Crystal record: PdNi3In6 (P3m1)

The starting structure is that of Ni2In3 (P-3m1), with 1/4 of the Ni replaced by Pd in one ordered arrangement.

Method
r2SCAN: meta-GGA DFT (our DFT code), gave the structure
PBEsol: plane-wave DFT (our DFT code), relaxed for itself
SevenNet-0: machine-learned potential, relaxed for itself

Computing times, on virtual CPUs of a shared AMD EPYC server
Method | k-points | One run
r2SCAN (our DFT code) | 8×8×3 | 87 s on 1 CPU
r2SCAN (VASP) | 8×8×3 | not given
PBEsol (our DFT code) | 8×8×3 | 56 s on 1 CPU
r2SCAN+rVV10 (our DFT code) | 8×8×3 | 48 s on 1 CPU
HSE06 (our DFT code) | 8×8×3 | 3.4 min on 8 CPUs
SevenNet-0 | n/a | under 1 s on 1 CPU
One run is the wall time to compute the 10-atom cell from scratch, at fixed geometry with those k-points, plus any analysis of its bands, orbitals and charges, which differs between methods.

The properties listed below are for a state with no moment on Ni. The density of states is a broadened average over interpolated bands, and can be 20% or more from the value at the Fermi level itself.

Structure
data_PdNi3In6
_symmetry_space_group_name_H-M 'P3m1'
_symmetry_Int_Tables_number 156
_cell_length_a 4.426
_cell_length_b 4.426
_cell_length_c 10.733
_cell_angle_alpha 90
_cell_angle_beta 90
_cell_angle_gamma 120
loop_
_atom_site_label
_atom_site_fract_x
_atom_site_fract_y
_atom_site_fract_z
Ni1 0 0 0.0675
Ni2 0.3333 0.6667 0.9279
Ni3 0 0 0.5744
Pd1 0.3333 0.6667 0.4256
In1 0.3333 0.6667 0.1689
In2 0 0 0.3184
In3 0.6667 0.3333 0.9981
In4 0.3333 0.6667 0.682
In5 0 0 0.824
In6 0.6667 0.3333 0.5134

Properties
Property | r2SCAN | PBEsol | SevenNet-0
Formation energy (eV/atom) | −0.294 | −0.267 | −0.232
Volume per atom (Å³) | 18.21 | 17.91 | 18.71
Bulk modulus (GPa) | n/a | 111 | 96
Density of states at E_F (states/eV per atom) | 0.31 | 0.33 | n/a
Highest phonon at Γ (cm⁻¹) | n/a | 218 | 187

It has no band gap in r2SCAN, and the states at the Fermi level are mainly In p and Ni d. It has none in HSE06 either.

Stability
At 0 K, PBEsol finds no imaginary vibration at the zone centre.